RuNiCu4 (P4/mmm)

This crystal was built from IrNiCu4 (P4/mmm) by replacing Ir by Co, then replacing Co by Ru.

The geometry is from r2SCAN (500 eV cutoff) under symmetry constraints. Values from the hybrid HSE06 and PBEsol follow a separate relaxation.

Computing times, on virtual CPUs of a shared AMD EPYC server
Method | k-points | One run
r2SCAN | 16×16×4 | 72 s on 1 CPU
PBEsol | 16×16×4 | 46 s on 1 CPU
r2SCAN (second run) | 16×16×4 | 1.7 min on 1 CPU
HSE06 | 13×13×3 | 57 s on 6 CPUs
One run is the wall time to compute the 6-atom cell from scratch, at fixed geometry with those k-points, plus any analysis of its bands, orbitals and charges, which differs between methods.

The properties listed below are for a state with no moment on Ni. HSE06 tends to make a metal's bands too wide and its moments too large, so a GGA is often nearer to measurement. The density of states is a broadened average over interpolated bands, and can be 20% or more from the value at the Fermi level itself.

Property | r2SCAN | HSE06 | PBEsol
Formation energy (eV/atom) | 0.136 | 0.184 | 0.128
Volume per atom (Å³) | 11.67 | 11.93 | 11.54
Bulk modulus (GPa) | n/a | 172 | 203
Density of states at E_F (states/eV per atom) | 0.66 | 0.42 | 0.71
Shear modulus (GPa) | n/a | 59 | 72
Debye temperature from elasticity (K) | n/a | 364 | 399

It has no band gap in r2SCAN, and the states at the Fermi level are mainly Ru d and Ni d. It has none in HSE06 either. The machine-learned potential SevenNet-0 disagrees on the shear modulus, giving 38 GPa.

At 0 K, r2SCAN finds no imaginary vibration at the zone centre. In r2SCAN it is unstable against its elements.

The crystal is tetragonal (P4/mmm). Its primitive cell in JSON:
{"lattice_angstrom": [[2.5239, 0.0, 0.0], [0.0, 2.5239, 0.0], [0.0, 0.0, 10.9924]], "species": ["Ni", "Cu", "Cu", "Cu", "Cu", "Ru"], "fractional": [[0.0, 0.0, 0.0], [0.0, 0.0, 0.3206], [0.0, 0.0, 0.6794], [0.5, 0.5, 0.1562], [0.5, 0.5, 0.8438], [0.5, 0.5, 0.5]]}